Computed properties of Ba5ZnCd5 (Amm2)

This crystal was derived from Ba5Al6 (P-6m2) by replacing Al by Zn, then replacing 83.3% of the Zn by Cd in an ordered pattern.

Method
We optimised the atoms and lattice with plane-wave r2SCAN in our DFT code, keeping the symmetry. We then ran the hybrid HSE06 (our DFT code) and the hybrid HSEsol+SOC (our DFT code) on the result. For comparison we relaxed it with PBEsol (our DFT code).

Computing times, on virtual CPUs of a shared AMD EPYC server
Method | k-points | One run
r2SCAN (our DFT code) | 6×6×3 | 1.9 min on 1 CPU
r2SCAN (VASP) | 6×6×3 | not given
PBEsol (our DFT code) | 6×6×3 | 72 s on 1 CPU
HSE06 (our DFT code) | 6×6×3 | 95 s on 8 CPUs
HSEsol+SOC (our DFT code) | 6×6×3 | 6.2 min on 16 CPUs
One run is the wall time to compute the 11-atom cell from scratch, at fixed geometry with those k-points, plus any analysis of its bands, orbitals and charges, which differs between methods.

HSE06 tends to make a metal's bands too wide and its moments too large, so a GGA is often nearer to measurement. HSEsol+SOC tends to make a metal's bands too wide and its moments too large, so a GGA is often nearer to measurement. HSEsol is HSE06's screened hybrid on PBEsol in place of PBE. The density of states is a broadened average over interpolated bands, and can be 20% or more from the value at the Fermi level itself.

Structure
The crystal is orthorhombic (Amm2). Its primitive cell in fractional coordinates:
a, b, c = 6.285, 6.234, 11.548 Å; α, β, γ = 90°, 90°, 120.27°
Cd 0.3354 0.6708 0
Cd 0.9924 0.9848 0.3129
Cd 0.9924 0.9848 0.6871
Cd 0.8276 0.1902 0.5
Cd 0.3626 0.1902 0.5
Zn 0.8216 0.6431 0.5
Ba 0.0006 0.0012 0
Ba 0.3332 0.6664 0.3292
Ba 0.3332 0.6664 0.6708
Ba 0.6672 0.3344 0.197
Ba 0.6672 0.3344 0.803

Stability
At 0 K, the machine-learned potential PET-OMat-S finds no imaginary vibration in a supercell of 44 atoms. Its r2SCAN energy of mixing from Ba5Zn6 and Ba5Cd6 in the P-6m2 structure is +5 meV/atom.

Properties
Property | Method and value
Formation energy (eV/atom) | r2SCAN gives −0.278, PBEsol gives −0.244
Volume per atom (Å³) | r2SCAN gives 35.52, PBEsol gives 33.37
Density of states within 0.4 eV of E_F (states/eV per atom) | r2SCAN gives 0.87, HSE06 gives 0.78, PBEsol gives 0.88, HSEsol+SOC gives 0.77

It has no band gap in r2SCAN, and the states at the Fermi level are mainly Ba d and Cd p. It has none in HSE06 or HSEsol+SOC either. r2SCAN-L in the program VASP has no result, as it failed a test of convergence.